Computed properties of HfBi2Sb (Cmc21)

This crystal was built from HfBi3 (Cmcm) by replacing 33.3% of the Bi by Sb in an ordered pattern.

How was it computed?
We optimised the atoms and lattice with plane-wave r2SCAN in our DFT code, keeping the symmetry. For comparison we relaxed it with PBEsol (our DFT code) and the machine-learned potential PET-OMat-S.

Computing times, on virtual CPUs of a shared AMD EPYC server
Method | k-points | One run
r2SCAN (our DFT code) | 9×9×4 | 3.4 min on 1 CPU
PBEsol (our DFT code) | 9×9×4 | 2.3 min on 1 CPU
OFR2 (VASP) | 9×9×4 | not given
SCAN (VASP) | 9×9×4 | not given
PET-OMat-S | n/a | under 1 s on 1 CPU
One run is the wall time to compute the 8-atom cell from scratch, at fixed geometry with those k-points, plus any analysis of its bands, orbitals and charges, which differs between methods.

The density of states is a broadened average over interpolated bands, and can be 20% or more from the value at the Fermi level itself.

Where are the atoms?
The crystal is orthorhombic (Cmc21). Its primitive cell in POSCAR format:
HfBi2Sb
1.0
2.0432 -5.3749 0
2.0432 5.3749 0
0 0 9.7745
Hf Bi Sb
2 4 2
Direct
0.7731 0.2269 0.2479
0.2269 0.7731 0.7479
0.0643 0.9357 0.2508
0.9357 0.0643 0.7508
0.3749 0.6251 0.472
0.6251 0.3749 0.972
0.6515 0.3485 0.5293
0.3485 0.6515 0.0293

What does the calculation predict?
Formation energy (eV/atom): r2SCAN gives −0.136, PBEsol gives −0.188, PET-OMat-S gives −0.092
Volume per atom (Å³): r2SCAN gives 26.84, PBEsol gives 25.92, PET-OMat-S gives 27.20
Bulk modulus (GPa): r2SCAN gives 70, PBEsol gives 75, PET-OMat-S gives 69
Density of states within 0.4 eV of E_F (states/eV per atom): r2SCAN gives 0.46, PBEsol gives 0.50
Shear modulus (GPa): r2SCAN gives 35, PBEsol gives 38, PET-OMat-S gives 28
Debye temperature from elasticity (K): r2SCAN gives 197, PBEsol gives 204, PET-OMat-S gives 178

It has no band gap in r2SCAN, and the states at the Fermi level are mainly Bi p and Hf d.

What is known of its stability?
At 0 K, PBEsol finds no imaginary vibration at the zone centre.